Orthorhombic ErCo6Al6 from first principles

The starting structure is that of ErFe6Al6 (Immm), with Fe replaced by Co.

VASP relaxed the atoms and the lattice in PBE, with PBE PAW potentials (Al, Co, Er_3), a 520 eV cutoff, Gaussian smearing of 0.1 eV and 5×3×3 k-points along the computed cell's own vectors. The spins are collinear and spin–orbit coupling is left out, so no moment has an orbital part. An atom's moment is the part within a sphere round it, so the atoms' moments needn't add up to the cell's. In a test, such moments on V to Ni lay typically 0.2 to 0.4 μB from measured ordered moments. In a test, a search of spin orders like the one below ended with antiparallel spins for three in four known antiferromagnets, and with parallel ones for seven in eight ferromagnets.

Computing times, on virtual CPUs of a shared Intel Xeon server
Method | k-points | Work | Runs | Total CPU time
PBE (VASP) | 5×3×3 | 1 cell of 26 atoms, relaxed | 9 | 5.8 h
A total includes any relaxation, mostly from another method's geometry, and further runs for band edges, spin states, other properties or references, whose cells and meshes can differ.

The 4f electrons of Er are frozen in the core, as in Er³⁺, so no computed moment includes theirs. By Hund's rules the free ion has 9 μB, from spin and orbit together, and a crystal's field can lower that. The PBE formation energy is against the pure elements, each relaxed by the same method, and has no fitted corrections. In a test on known compounds, such values lay typically 0.05 eV per atom from measured enthalpies, and over 0.18 in one case of ten. It doesn't show whether the crystal is stable against other compounds.

The crystal is orthorhombic (Immm). Its 26-atom cell in POSCAR format:
ErCo6Al6
1.0
4.9725 0 0
0 -8.2627 0
0 0 -8.534
Al Co Er
12 12 2
Direct
0 0 0.6538
0 0 0.3462
0 0.3403 0
0 0.6597 0
0 0.5 0.6942
0.5 0 0.8058
0.5 0.5 0.1538
0.5 0.5 0.8462
0.5 0.8403 0.5
0.5 0.1597 0.5
0.5 0 0.1942
0 0.5 0.3058
0.75 0.75 0.75
0.25 0.75 0.75
0.25 0.75 0.25
0.25 0.25 0.75
0.5 0.7638 0
0 0.7362 0.5
0.25 0.25 0.25
0.75 0.25 0.25
0.75 0.25 0.75
0.75 0.75 0.25
0 0.2638 0.5
0.5 0.2362 0
0 0 0
0.5 0.5 0.5

Spin moments in μB, without the 4f electrons of Er, in the same order of atoms:
PBE: 0.00 0.00 0.01 −0.01 0.00 0.00 0.00 0.00 −0.01 0.01 0.00 0.00 0.61 0.61 0.61 −0.61 0.88 0.88 −0.61 −0.61 −0.61 0.61 −0.88 −0.88 0.00 0.00

Property | Method and value
Net spin moment of the 26-atom cell, without the 4f electrons of Er | PBE gives 0.00 μB
Formation energy | PBE gives −0.439 eV/atom
Volume | PBE gives 13.49 Å³ per atom

In PBE the state given has antiparallel spins that cancel, and no gap or one of under 0.1 eV. Its spins started with sizes of 2.5 μB on Co. The cell was doubled to hold this order. The crystal was first relaxed from a start with parallel spins, and two other patterns of signs were then tried at that geometry. The lower lay 2 meV per atom of Co below the first state, so it was relaxed in its turn and is the one given. The first had parallel spins, with a net moment of 6.30 μB for this cell. So small a difference leaves the true order open. The relaxation kept the symmetry of the atoms and their starting spins. Any distortions of under 0.02 Å were then averaged out.